Crystal record: Al4NPBi2 (Pm)

This crystal was modelled from Ga4NPAs2 (Pm; itself made from GaAs by substitution) by replacing Ga by Al, then replacing As by Bi.

How was it computed?
Structure relaxed by r2SCAN in our DFT code. Relaxed separately: PBEsol (our DFT code) and the machine-learned potential MACE-MPA-0.

Computing times, on virtual CPUs of a shared Intel Xeon server
Method | k-points | One run
r2SCAN (our DFT code) | 7×11×6 | 3.1 min on 2 CPUs
r2SCAN (VASP) | 7×11×6 | not given
PBEsol (our DFT code) | 7×11×6 | 3.6 min on 1 CPU
TASK (VASP) | 7×11×6 | not given
rSCAN (VASP) | 7×11×6 | not given
HSE06 (our DFT code) | 7×10×6 | 2.2 min on 8 CPUs
HSEsol (VASP) | 4×6×4 | not given
MACE-MPA-0 | n/a | under 1 s on 1 CPU
One run is the wall time to compute the 8-atom cell from scratch, at fixed geometry with those k-points, plus any analysis of its bands, orbitals and charges, which differs between methods.

The formation energy's elemental references include orthorhombic P. The density of states is a broadened average over interpolated bands, and can be 20% or more from the value at the Fermi level itself.

What does the calculation predict?
Method | Formation energy (eV/atom) | Volume per atom (Å³) | Bulk modulus (GPa) | Density of states at E_F (states/eV per atom)
r2SCAN | −0.268 | 22.09 | n/a | 0.19
PBEsol | −0.198 | 21.84 | n/a | 0.27
MACE-MPA-0 | −0.239 | 22.45 | 58 | n/a

It has no band gap in r2SCAN. It has none in HSE06 either.

What is known of its stability?
At 0 K, MACE-MPA-0 finds no imaginary vibration in a supercell of 32 atoms.

Where are the atoms?
The crystal is monoclinic (Pm). Its primitive cell in fractional coordinates:
a, b, c = 6.471, 3.88, 7.038 Å; α, β, γ = 90°, 90.41°, 90°
N 0.123 0.5 0.8547
P 0.6273 0.5 0.1289
Al 0.0575 0 0.7525
Al 0.4162 0.5 0.8535
Al 0.9934 0.5 0.0968
Al 0.5356 0 0.2965
Bi 0.6291 0 0.6708
Bi 0.1218 0 0.3464